Relaxed structures: In5Ga3P4As4

In In5Ga3P4As4, one Ga atom in 6 (site 2 of 3) was replaced by Ge or Ru. All runs used one cell of 32 atoms, in which the atoms and the lattice relaxed.

In5Ga3P4As4 (Cm), relaxed in r2SCAN+rVV10:
{"group": "Cm", "cell": {"a": 27.0, "b": 4.115, "c": 7.129, "beta": 95.15}, "sites": [["As", "2a", 0.1497, 0.5, 0.2165], ["As", "2a", 0.1558, 0, 0.7207], ["As", "2a", 0.2768, 0.5, 0.6058], ["As", "2a", 0.4103, 0.5, 0.9701], ["Ga", "2a", 0.1238, 0, 0.3797], ["Ga", "2a", 0.1247, 0.5, 0.8714], ["Ga", "2a", 0.2477, 0, 0.7563], ["In", "2a", 0.0014, 0.5, 0.499], ["In", "2a", 0.0074, 0, 0.0036], ["In", "2a", 0.2468, 0.5, 0.2435], ["In", "2a", 0.3729, 0, 0.1245], ["In", "2a", 0.3743, 0.5, 0.622], ["P", "2a", 0.0362, 0, 0.3506], ["P", "2a", 0.0373, 0.5, 0.8406], ["P", "2a", 0.2782, 0, 0.0791], ["P", "2a", 0.4065, 0, 0.4667]]}

Ge substituting for Ga (site 2 of 3) in In5Ga3P4As4 (Cm), 1 in 6, relaxed in r2SCAN:
32
Lattice="0.638 4.1812 -7.132 -0.6374 4.1674 7.1242 13.5306 -2.0861 -0.014" pbc="T T T"
As 9.784 2.165 -5.152
In 3.794 4.174 -4.423
As 6.432 4.178 -4.321
In 13.818 4.183 -3.579
P 2.819 2.084 -3.341
Ga 10.435 2.089 -2.708
P 12.787 2.097 -2.527
In 6.999 0.003 -1.743
In 6.991 4.174 -1.729
As 9.62 0.006 -1.57
As 9.625 4.182 -1.554
In 3.497 2.083 -0.89
In 3.515 6.266 -0.896
P 6.048 2.084 -0.579
P 6.059 6.268 -0.582
In 13.336 2.083 -0.05
In 13.333 6.27 -0.053
As 2.414 -0.006 0.217
As 2.418 4.182 0.202
Ga 10.098 0 0.884
Ge 10.027 4.164 0.949
P 12.439 0.004 1.111
P 12.401 4.176 1.096
Ga 6.655 2.077 1.727
Ga 6.664 6.267 1.723
As 9.136 2.007 1.988
In 3.166 4.172 2.69
As 5.805 4.173 2.791
In 13.159 4.17 3.551
P 2.199 2.089 3.79
Ga 9.791 2.086 4.421
P 12.143 2.082 4.603

Ge substituting for Ga (site 2 of 3) in In5Ga3P4As4 (Cm), 1 in 6, relaxed in PBEsol:
32
Lattice="0.6427 4.1655 -7.1333 -0.6355 4.1262 7.1112 13.4878 -2.061 -0.0166" pbc="T T T"
As 9.758 2.132 -5.155
In 3.795 4.149 -4.434
As 6.425 4.164 -4.328
In 13.761 0.021 -3.569
In 13.79 4.167 -3.584
P 2.815 2.083 -3.34
Ga 10.405 2.073 -2.717
P 12.752 2.102 -2.528
In 6.975 0.011 -1.74
In 6.968 4.152 -1.743
As 9.589 0.019 -1.56
As 9.595 4.174 -1.59
In 3.49 2.074 -0.899
In 3.511 6.225 -0.913
P 6.028 2.081 -0.585
P 6.042 6.232 -0.597
In 13.295 2.077 -0.059
In 13.298 6.24 -0.071
As 2.407 -0.001 0.214
As 2.41 4.16 0.197
Ga 10.068 0.002 0.883
Ge 10.013 4.129 0.897
P 12.404 0.015 1.116
P 12.375 4.161 1.091
Ga 6.626 2.075 1.718
Ga 6.64 6.215 1.703
As 9.103 2.026 1.992
In 3.15 4.138 2.68
As 5.778 4.15 2.79
P 2.197 2.065 3.783
Ga 9.766 2.082 4.408
P 12.112 2.071 4.593

Ge substituting for Ga (site 2 of 3) in In5Ga3P4As4 (Cm), 1 in 6, relaxed in r2SCAN+rVV10:
32
Lattice="0.6325 4.1665 -7.1014 -0.6324 4.1524 7.0935 13.4734 -2.0794 -0.009" pbc="T T T"
As 9.742 2.16 -5.127
In 3.779 4.159 -4.402
As 6.406 4.163 -4.301
In 13.764 4.167 -3.558
P 2.809 2.076 -3.326
Ga 10.388 2.082 -2.693
P 12.733 2.09 -2.515
In 6.969 0.004 -1.734
In 6.962 4.158 -1.72
As 9.581 0.006 -1.563
As 9.586 4.167 -1.541
In 3.48 2.075 -0.882
In 3.501 6.244 -0.888
P 6.02 2.076 -0.575
P 6.035 6.246 -0.578
In 13.274 2.077 -0.046
In 13.27 6.244 -0.048
As 2.399 -0.008 0.218
As 2.403 4.168 0.202
Ga 10.056 0 0.881
Ge 9.975 4.149 0.954
P 12.388 0.003 1.111
P 12.343 4.16 1.098
Ga 6.628 2.069 1.721
Ga 6.638 6.245 1.718
As 9.098 1.996 1.982
In 3.157 4.157 2.678
As 5.785 4.159 2.779
In 13.107 4.154 3.541
P 2.196 2.082 3.775
Ga 9.749 2.077 4.406
P 12.093 2.073 4.585

Ru substituting for Ga (site 2 of 3) in In5Ga3P4As4 (Cm), 1 in 6, spin-polarized, relaxed in r2SCAN:
32
Lattice="0.6379 4.1323 -7.1296 -0.6382 4.134 7.1306 13.475 -2.067 -0.0219" pbc="T T T"
As 9.792 2.01 -5.19
In 3.811 4.131 -4.427
As 6.456 4.132 -4.311
In 13.757 4.131 -3.581
P 2.806 2.069 -3.343
Ga 10.384 2.059 -2.735
P 12.728 2.066 -2.522
In 6.985 0.004 -1.74
In 6.992 4.129 -1.707
As 9.592 0 -1.561
As 9.627 4.129 -1.501
In 3.462 2.068 -0.892
In 3.504 6.199 -0.889
P 6.007 2.061 -0.568
P 6.034 6.204 -0.565
In 13.245 2.078 -0.045
In 13.251 6.188 -0.04
As 2.393 -0.013 0.228
As 2.382 4.147 0.221
Ga 10.037 0 0.898
Ru 9.988 4.134 0.875
P 12.375 0 1.116
P 12.209 4.132 1.096
Ga 6.663 2.081 1.721
Ga 6.671 6.187 1.727
As 9.151 2.124 1.935
In 3.146 4.134 2.696
As 5.771 4.135 2.807
In 13.087 4.135 3.523
P 2.193 2.063 3.801
Ga 9.746 2.072 4.396
P 12.093 2.066 4.611

Ru substituting for Ga (site 2 of 3) in In5Ga3P4As4 (Cm), 1 in 6, spin-polarized, relaxed in PBEsol:
32
Lattice="0.6369 4.1153 -7.1087 -0.635 4.1206 7.112 13.4106 -2.0558 -0.0241" pbc="T T T"
As 9.752 1.977 -5.189
In 3.803 4.117 -4.41
As 6.441 4.117 -4.291
In 13.695 4.118 -3.57
P 2.799 2.063 -3.332
Ga 10.327 2.049 -2.736
P 12.668 2.061 -2.518
In 6.954 0.006 -1.732
In 6.962 4.114 -1.691
As 9.553 0.001 -1.555
As 9.593 4.114 -1.487
In 3.442 2.061 -0.89
In 3.491 6.177 -0.886
P 5.976 2.053 -0.567
P 6.008 6.185 -0.563
In 13.175 2.077 -0.048
In 13.183 6.165 -0.04
As 2.381 -0.014 0.232
As 2.369 4.134 0.223
Ga 9.985 0.003 0.897
Ru 9.939 4.124 0.861
P 12.321 0.004 1.114
P 12.137 4.119 1.097
Ga 6.629 2.079 1.716
Ga 6.638 6.162 1.723
As 9.112 2.149 1.912
In 3.129 4.12 2.692
As 5.743 4.121 2.806
In 13.03 4.126 3.51
P 2.185 2.055 3.793
Ga 9.693 2.071 4.374
P 12.039 2.064 4.595

Ru substituting for Ga (site 2 of 3) in In5Ga3P4As4 (Cm), 1 in 6, spin-polarized, relaxed in r2SCAN+rVV10:
32
Lattice="0.6348 4.1174 -7.1035 -0.6355 4.1179 7.1038 13.424 -2.0599 -0.0207" pbc="T T T"
As 9.753 2.004 -5.171
In 3.799 4.116 -4.411
As 6.433 4.117 -4.295
In 13.709 4.114 -3.566
P 2.798 2.061 -3.329
Ga 10.343 2.051 -2.728
P 12.679 2.058 -2.513
In 6.959 0.004 -1.734
In 6.965 4.113 -1.701
As 9.558 0 -1.555
As 9.592 4.114 -1.502
In 3.447 2.06 -0.885
In 3.492 6.176 -0.883
P 5.984 2.053 -0.565
P 6.013 6.182 -0.561
In 13.19 2.07 -0.044
In 13.196 6.164 -0.04
As 2.379 -0.014 0.229
As 2.368 4.132 0.22
Ga 9.996 -0.002 0.896
Ru 9.944 4.117 0.868
P 12.327 -0.001 1.115
P 12.16 4.116 1.095
Ga 6.639 2.073 1.717
Ga 6.647 6.165 1.722
As 9.115 2.112 1.929
In 3.138 4.118 2.685
As 5.753 4.12 2.796
In 13.043 4.118 3.512
P 2.188 2.055 3.788
Ga 9.707 2.064 4.377
P 12.047 2.057 4.593
